Relaxed structures: PI3

In PI3, every I atom was replaced by Cl or Br. Each began in the structure of PI3, and the atoms and the lattice relaxed within its symmetry.

PI3 (P63), relaxed in r2SCAN+D3(BJ) (VASP):
{"group": "P6_3", "cell": {"a": 7.103, "c": 7.387}, "sites": [["I", "6c", 0.028, 0.3414, 0.0012], ["P", "2b", "1/3", "2/3", 0.1425]]}

PI3 (P63), relaxed in rev-vdW-DF2 (Quantum ESPRESSO):
{"group": "P6_3", "cell": {"a": 7.041, "c": 7.177}, "sites": [["I", "6c", 0.0201, 0.3344, 0.9991], ["P", "2b", "1/3", "2/3", 0.1487]]}

PI3 (P63), relaxed in LDA (SIESTA):
{"group": "P6_3", "cell": {"a": 6.731, "c": 6.586}, "sites": [["I", "6c", 0.0019, 0.3217, 0.9942], ["P", "2b", "1/3", "2/3", 0.1633]]}

PCl3 (P63), relaxed in rev-vdW-DF2 (Quantum ESPRESSO):
{"group": "P6_3", "cell": {"a": 6.488, "c": 6.3}, "sites": [["Cl", "6c", 0.0847, 0.3558, 0.9978], ["P", "2b", "1/3", "2/3", 0.1525]]}

PCl3 (P63), relaxed in LDA (SIESTA):
{"group": "P6_3", "cell": {"a": 6.128, "c": 5.569}, "sites": [["Cl", "6c", 0.0672, 0.3399, 0.9911], ["P", "2b", "1/3", "2/3", 0.1727]]}

PBr3 (P63), relaxed in r2SCAN+D3(BJ) (VASP):
{"group": "P6_3", "cell": {"a": 6.644, "c": 6.982}, "sites": [["Br", "6c", 0.0497, 0.3496, 0.001], ["P", "2b", "1/3", "2/3", 0.1431]]}

PBr3 (P63), relaxed in rev-vdW-DF2 (Quantum ESPRESSO):
{"group": "P6_3", "cell": {"a": 6.64, "c": 6.885}, "sites": [["Br", "6c", 0.0451, 0.3453, 0.9996], ["P", "2b", "1/3", "2/3", 0.1471]]}

PBr3 (P63), relaxed in LDA (SIESTA):
{"group": "P6_3", "cell": {"a": 6.275, "c": 6.167}, "sites": [["Br", "6c", 0.0257, 0.3283, 0.9943], ["P", "2b", "1/3", "2/3", 0.163]]}
